Relaxed structures: TiNbN2

The amount of Ta in TiNbN2 was varied, by putting it in place of one Nb atom in cells of 40 and 16 atoms. In each cell the atoms and the lattice relaxed.

Ta substituting for Nb in TiNbN2 (I41/amd), 10% Ta, relaxed in r2SCAN (VASP) (doubtful: the cells may differ in a second way, such as a distortion that only some of them made, so their differences needn't come from the stated change):
{"group": "I-4", "cell": {"a": 9.713, "c": 8.623}, "sites": [["N", "4e", 0, 0, 0.2545], ["N", "4f", 0, 0.5, 0.0018], ["N", "8g", 0.0924, 0.7005, 0.2448], ["N", "8g", 0.0924, 0.2011, 0.5051], ["N", "8g", 0.0941, 0.696, 0.755], ["N", "8g", 0.0944, 0.1984, 0.9946], ["Nb", "2a", 0, 0, 0], ["Nb", "8g", 0.1099, 0.7022, 0.4984], ["Nb", "8g", 0.1102, 0.2007, 0.2503], ["Ta", "2d", 0, 0.5, 0.75], ["Ti", "2b", 0, 0, 0.5], ["Ti", "2c", 0, 0.5, 0.25], ["Ti", "8g", 0.1076, 0.7007, 0.0016], ["Ti", "8g", 0.1076, 0.1983, 0.7492]]}

Ta substituting for Nb in TiNbN2 (I41/amd), 10% Ta, relaxed in PBEsol (VASP) (doubtful: the cells may differ in a second way, such as a distortion that only some of them made, so their differences needn't come from the stated change):
{"group": "I-4", "cell": {"a": 9.618, "c": 8.591}, "sites": [["N", "4e", 0, 0, 0.2547], ["N", "4f", 0, 0.5, 0.0027], ["N", "8g", 0.0964, 0.7004, 0.245], ["N", "8g", 0.0966, 0.2007, 0.5049], ["N", "8g", 0.0966, 0.6977, 0.7548], ["N", "8g", 0.0973, 0.1997, 0.995], ["Nb", "2a", 0, 0, 0], ["Nb", "8g", 0.1043, 0.7014, 0.4987], ["Nb", "8g", 0.105, 0.1999, 0.2499], ["Ta", "2d", 0, 0.5, 0.75], ["Ti", "2b", 0, 0, 0.5], ["Ti", "2c", 0, 0.5, 0.25], ["Ti", "8g", 0.1033, 0.7011, 0.0012], ["Ti", "8g", 0.1035, 0.1987, 0.7498]]}

Ta substituting for Nb in TiNbN2 (I41/amd), 25% Ta, relaxed in r2SCAN (VASP):
16
Lattice="-2.1656 2.1656 4.3328 2.1656 -2.1656 4.3328 4.3306 4.3306 0" pbc="T T T"
Nb 2.169 2.169 0
Ti 4.308 4.308 0
N 0.023 -0.001 2.119
Ta 2.165 0 2.166
N 2.166 2.142 2.213
Ti 0 2.165 2.166
Ti 4.331 2.165 2.166
Nb 2.165 4.331 2.166
N 0 2.165 4.313
Ti 2.188 2.188 4.333
N 4.331 2.165 4.284
Nb 4.327 4.327 4.333
N 2.165 0 4.352
N 2.165 4.331 4.381
N -0.001 0.023 6.546
N 2.142 2.166 6.452

Ta substituting for Nb in TiNbN2 (I41/amd), 25% Ta, relaxed in PBEsol (VASP):
16
Lattice="-2.1491 2.1491 4.301 2.1491 -2.1491 4.301 4.2991 4.2991 0" pbc="T T T"
Nb 2.153 2.153 0
Ti 4.286 4.286 0
N 0.016 -0.001 2.108
Ta 2.149 0 2.15
Ti 0 2.149 2.15
N 2.151 2.134 2.193
Ti 4.299 2.15 2.15
Nb 2.15 4.299 2.15
N 2.149 0 4.325
N 0 2.149 4.277
N 4.299 2.15 4.257
Ti 2.162 2.162 4.301
N 2.15 4.299 4.345
Nb 4.296 4.296 4.301
N 2.134 2.151 6.408
N -0.001 0.016 6.494
